Relaxed structures: GaAsO4

In GaAsO4, every Ga atom was replaced by Al or In. Each began in the structure of GaAsO4, and the atoms and the lattice relaxed within its symmetry.

GaAsO4 (C2221), relaxed in r2SCAN (VASP):
{"group": "C222_1", "cell": {"a": 7.043, "b": 7.051, "c": 7.171}, "sites": [["As", "4b", 0, 0.3312, 0.75], ["Ga", "4a", 0.174, 0, 0.5], ["O", "8c", 0.02, 0.2043, 0.5506], ["O", "8c", 0.1936, 0.4698, 0.7812]]}

GaAsO4 (C2221), relaxed in LDA (GPAW):
{"group": "C222_1", "cell": {"a": 6.727, "b": 6.763, "c": 7.172}, "sites": [["As", "4b", 0, 0.3457, 0.75], ["Ga", "4a", 0.1632, 0, 0.5], ["O", "8c", 0.0023, 0.2199, 0.5445], ["O", "8c", 0.2073, 0.4882, 0.7706]]}

GaAsO4 (C2221), relaxed in MS2 (VASP):
{"group": "C222_1", "cell": {"a": 6.957, "b": 6.987, "c": 7.196}, "sites": [["As", "4b", 0, 0.3328, 0.75], ["Ga", "4a", 0.1719, 0, 0.5], ["O", "8c", 0.0177, 0.2061, 0.5484], ["O", "8c", 0.1976, 0.4734, 0.7812]]}

GaAsO4 (C2221), relaxed in SCAN0 (VASP):
{"group": "C222_1", "cell": {"a": 7.089, "b": 7.092, "c": 7.148}, "sites": [["As", "4a", 0.1731, 0.5, 0.5], ["Ga", "4b", 0, 0.1779, 0.25], ["O", "8c", 0.0366, 0.3114, 0.464], ["O", "8c", 0.2, 0.0268, 0.1951]]}

GaAsO4 (C2221), relaxed in HSE06 (VASP):
{"group": "C222_1", "cell": {"a": 7.221, "b": 7.228, "c": 7.273}, "sites": [["As", "4b", 0, 0.32, 0.75], ["Ga", "4a", 0.1836, 0, 0.5], ["O", "8c", 0.0322, 0.1948, 0.5576], ["O", "8c", 0.1853, 0.4557, 0.7897]]}

AlAsO4 (C2221), relaxed in LDA (GPAW):
{"group": "C222_1", "cell": {"a": 6.954, "b": 6.98, "c": 6.996}, "sites": [["Al", "4a", 0.1733, 0, 0.5], ["As", "4b", 0, 0.3301, 0.75], ["O", "8c", 0.0283, 0.1993, 0.5486], ["O", "8c", 0.1939, 0.4704, 0.7892]]}

AlAsO4 (C2221), relaxed in MS2 (VASP):
{"group": "C222_1", "cell": {"a": 7.152, "b": 7.159, "c": 7.139}, "sites": [["Al", "4a", 0.1833, 0, 0.5], ["As", "4b", 0, 0.3194, 0.75], ["O", "8c", 0.0407, 0.1908, 0.5552], ["O", "8c", 0.1859, 0.4576, 0.7975]]}

AlAsO4 (C2221), relaxed in SCAN0 (VASP):
{"group": "C222_1", "cell": {"a": 7.168, "b": 7.17, "c": 7.103}, "sites": [["Al", "4a", 0.1855, 0, 0.5], ["As", "4b", 0, 0.3167, 0.75], ["O", "8c", 0.0461, 0.188, 0.5609], ["O", "8c", 0.1815, 0.4515, 0.8019]]}

InAsO4 (C2221), relaxed in LDA (GPAW):
{"group": "C222_1", "cell": {"a": 5.768, "b": 7.051, "c": 8.019}, "sites": [["As", "4a", 0.1067, 0.5, 0.5], ["In", "4b", 0, 0.1922, 0.25], ["O", "8c", 0.0557, 0.2994, 0.0155], ["O", "8c", 0.2492, 0.009, 0.8129]]}

InAsO4 (C2221), relaxed in MS2 (VASP) (doubtful: it relaxed to a cell whose proportions differ from the given one's by over 8%):
{"group": "C222_1", "cell": {"a": 6.048, "b": 6.918, "c": 8.267}, "sites": [["As", "4a", 0.12, 0.5, 0.5], ["In", "4b", 0, 0.1929, 0.25], ["O", "8c", 0.0358, 0.2949, 0.015], ["O", "8c", 0.2482, 0.0086, 0.8149]]}

InAsO4 (C2221), relaxed in SCAN0 (VASP):
{"group": "C222_1", "cell": {"a": 6.025, "b": 7.421, "c": 7.833}, "sites": [["As", "4a", 0.1138, 0.5, 0.5], ["In", "4b", 0, 0.185, 0.25], ["O", "8c", 0.0384, 0.312, 0.02], ["O", "8c", 0.2407, 0.0018, 0.1834]]}

AlAsO4 (C2221), held on the lattice of GaAsO4, relaxed in r2SCAN (VASP):
{"group": "C222_1", "cell": {"a": 7.043, "b": 7.051, "c": 7.17}, "sites": [["Al", "4a", 0.1796, 0, 0.5], ["As", "4b", 0, 0.3238, 0.75], ["O", "8c", 0.0369, 0.1946, 0.5558], ["O", "8c", 0.1889, 0.4619, 0.7964]]}

AlAsO4 (C2221), held on the lattice of GaAsO4, relaxed in LDA (GPAW):
{"group": "C222_1", "cell": {"a": 6.719, "b": 6.772, "c": 7.172}, "sites": [["Al", "4a", 0.1685, 0, 0.5], ["As", "4b", 0, 0.3362, 0.75], ["O", "8c", 0.021, 0.207, 0.5489], ["O", "8c", 0.2022, 0.4791, 0.788]]}

AlAsO4 (C2221), held on the lattice of GaAsO4, relaxed in MS2 (VASP):
{"group": "C222_1", "cell": {"a": 6.957, "b": 6.988, "c": 7.195}, "sites": [["Al", "4a", 0.1772, 0, 0.5], ["As", "4b", 0, 0.3261, 0.75], ["O", "8c", 0.0327, 0.1974, 0.5529], ["O", "8c", 0.1928, 0.4667, 0.7942]]}

AlAsO4 (C2221), held on the lattice of GaAsO4, relaxed in SCAN0 (VASP):
{"group": "C222_1", "cell": {"a": 7.088, "b": 7.097, "c": 7.147}, "sites": [["Al", "4b", 0, 0.1834, 0.25], ["As", "4a", 0.1804, 0.5, 0.5], ["O", "8c", 0.0447, 0.316, 0.4491], ["O", "8c", 0.1906, 0.0433, 0.1897]]}

AlAsO4 (C2221), held on the lattice of GaAsO4, relaxed in HSE06 (VASP):
{"group": "C222_1", "cell": {"a": 7.22, "b": 7.229, "c": 7.273}, "sites": [["Al", "4a", 0.1897, 0, 0.5], ["As", "4b", 0, 0.3126, 0.75], ["O", "8c", 0.049, 0.1856, 0.5636], ["O", "8c", 0.1802, 0.4477, 0.8045]]}
